Relaxed structures: In4N3Sb

In In4N3Sb, a fraction x of the N atoms was replaced by P. Every composition used one cell of 8 atoms with 3 of these sites, and the atoms and the lattice relaxed.

In4N3Sb (Pmm2), relaxed in HSE12s (our DFT code):
{"group": "Pmm2", "cell": {"a": 3.523, "b": 7.925, "c": 5.374}, "sites": [["In", "1a", 0, 0, 0.724], ["In", "1b", 0, 0.5, 0.9069], ["In", "2h", 0.5, 0.1991, 0.2148], ["N", "1c", 0.5, 0, 0.4868], ["N", "2g", 0, 0.2144, 0.9865], ["Sb", "1d", 0.5, 0.5, 0.4797]]}

In4N3Sb (Pmm2), relaxed in LDA (SIESTA):
{"group": "Pmm2", "cell": {"a": 3.526, "b": 7.903, "c": 5.385}, "sites": [["In", "1a", 0, 0, 0.7246], ["In", "1b", 0, 0.5, 0.901], ["In", "2h", 0.5, 0.2, 0.2166], ["N", "1c", 0.5, 0, 0.4888], ["N", "2g", 0, 0.2151, 0.9862], ["Sb", "1d", 0.5, 0.5, 0.4801]]}

In4PN2Sb (Pm), relaxed in PBEsol (our DFT code):
{"group": "Pm", "cell": {"a": 5.5, "b": 3.816, "c": 8.132, "beta": 90.45}, "sites": [["In", "1a", 0.1451, 0, 0.5334], ["In", "1a", 0.2964, 0, 0.9714], ["In", "1b", 0.7195, 0.5, 0.2006], ["In", "1b", 0.7984, 0.5, 0.7965], ["N", "1a", 0.0061, 0, 0.7844], ["N", "1b", 0.5065, 0.5, 0.9761], ["P", "1a", 0.0149, 0, 0.2276], ["Sb", "1b", 0.5132, 0.5, 0.51]]}

In4PN2Sb (Pm), relaxed in HSE12s (our DFT code):
{"group": "Pm", "cell": {"a": 5.487, "b": 3.847, "c": 8.088, "beta": 90.39}, "sites": [["In", "1a", 0.1508, 0, 0.534], ["In", "1a", 0.2968, 0, 0.9709], ["In", "1b", 0.7188, 0.5, 0.2013], ["In", "1b", 0.7994, 0.5, 0.7956], ["N", "1a", 0.0058, 0, 0.7837], ["N", "1b", 0.507, 0.5, 0.9761], ["P", "1a", 0.0115, 0, 0.2278], ["Sb", "1b", 0.5098, 0.5, 0.5106]]}

In4PN2Sb (Pm), relaxed in HSE06 (our DFT code):
{"group": "Pm", "cell": {"a": 5.502, "b": 3.863, "c": 8.097, "beta": 90.39}, "sites": [["In", "1a", 0.1525, 0, 0.5337], ["In", "1a", 0.2966, 0, 0.9713], ["In", "1b", 0.7195, 0.5, 0.2017], ["In", "1b", 0.7989, 0.5, 0.795], ["N", "1a", 0.0055, 0, 0.7834], ["N", "1b", 0.5067, 0.5, 0.9763], ["P", "1a", 0.0111, 0, 0.2281], ["Sb", "1b", 0.5092, 0.5, 0.5105]]}

In4PN2Sb (Pm), relaxed in LDA (SIESTA):
{"group": "Pm", "cell": {"a": 5.494, "b": 3.819, "c": 8.075, "beta": 90.38}, "sites": [["In", "1a", 0.15, 0, 0.5329], ["In", "1a", 0.2958, 0, 0.9724], ["In", "1b", 0.7204, 0.5, 0.201], ["In", "1b", 0.7981, 0.5, 0.7954], ["N", "1a", 0.0053, 0, 0.7842], ["N", "1b", 0.5053, 0.5, 0.9761], ["P", "1a", 0.013, 0, 0.228], ["Sb", "1b", 0.5121, 0.5, 0.5101]]}

In4P2NSb (Pmm2), relaxed in HSE06 (our DFT code):
{"group": "Pmm2", "cell": {"a": 4.096, "b": 8.355, "c": 5.732}, "sites": [["In", "1a", 0, 0, 0.684], ["In", "1b", 0, 0.5, 0.8146], ["In", "2h", 0.5, 0.2056, 0.2599], ["N", "1c", 0.5, 0, 0.4935], ["P", "2g", 0, 0.223, 0.9958], ["Sb", "1d", 0.5, 0.5, 0.4965]]}

In4P3Sb (Pmm2), relaxed in HSE12s (our DFT code):
{"group": "Pmm2", "cell": {"a": 4.275, "b": 8.568, "c": 6.046}, "sites": [["In", "1a", 0, 0, 0.7384], ["In", "1b", 0, 0.5, 0.788], ["In", "2h", 0.5, 0.2324, 0.2378], ["P", "1c", 0.5, 0, 0.4999], ["P", "2g", 0, 0.2389, 0.9995], ["Sb", "1d", 0.5, 0.5, 0.4991]]}
